Relaxed structures: In2Al3As5

The amount of Te in In2Al3As5 was varied, by putting it in place of one As atom (site 3 of 5) in cells of 30 and 10 atoms. In each cell the atoms and the lattice relaxed.

In2Al3As5 (R3m), relaxed in LDA (VASP):
{"group": "R3m", "cell": {"a": 4.101, "c": 50.295}, "sites": [["Al", "3a", 0, 0, 0.1973], ["Al", "3a", 0, 0, 0.4029], ["Al", "3a", 0, 0, 0.8], ["As", "3a", 0, 0, 0.1486], ["As", "3a", 0, 0, 0.3546], ["As", "3a", 0, 0, 0.5456], ["As", "3a", 0, 0, 0.7513], ["As", "3a", 0, 0, 0.9503], ["In", "3a", 0, 0, 0.0018], ["In", "3a", 0, 0, 0.5975]]}

Te substituting for As (site 3 of 5) in In2Al3As5 (R3m), 6.67% Te, relaxed in LDA (VASP):
30
Lattice="6.212 -3.5865 0.0024 6.2141 3.5901 0.0012 -2.0657 1.1926 16.7756" pbc="T T T"
As 4.149 0.004 2.496
As 8.279 0.006 2.509
As 6.215 3.582 2.496
In 2.08 -1.188 3.444
In 6.211 -1.206 3.445
In 4.138 2.396 3.444
As 2.089 -1.187 6.077
As 6.214 -1.215 6.078
As 4.129 2.402 6.076
Al 6.216 1.196 6.634
Al 4.144 -2.393 6.803
Al 2.074 1.196 6.801
As 2.075 1.197 9.271
Te 6.215 1.197 9.326
As 10.357 1.196 9.274
Al 3.968 -0.104 10.152
Al 8.461 -0.1 10.155
Al 0.004 0.203 10.151
As 0.004 0.003 12.572
As 4.141 -0.004 12.573
As 8.292 -0.002 12.575
Al 2.075 -1.197 13.294
Al 6.217 -1.197 13.295
Al 4.146 2.392 13.292
As 6.218 -1.191 15.726
As 4.153 2.388 15.722
As 8.285 2.388 15.726
In 4.147 -2.395 16.67
In 2.077 1.194 16.669
In 6.218 1.195 16.686

Te substituting for As (site 3 of 5) in In2Al3As5 (R3m), 20% Te, relaxed in LDA (VASP):
10
Lattice="-4.1897 0 0 2.0948 -3.6284 0 2.0948 1.2095 17.0193" pbc="T T T"
As 0 0 2.507
In -2.095 -1.209 3.421
As -2.095 -1.209 6.085
Al 0 -2.419 6.629
Te 0 -2.419 9.378
Al 0 0 10.486
As 0 0 12.895
Al 2.095 -1.209 13.559
As 2.095 -1.209 15.988
In 0 -2.419 16.914
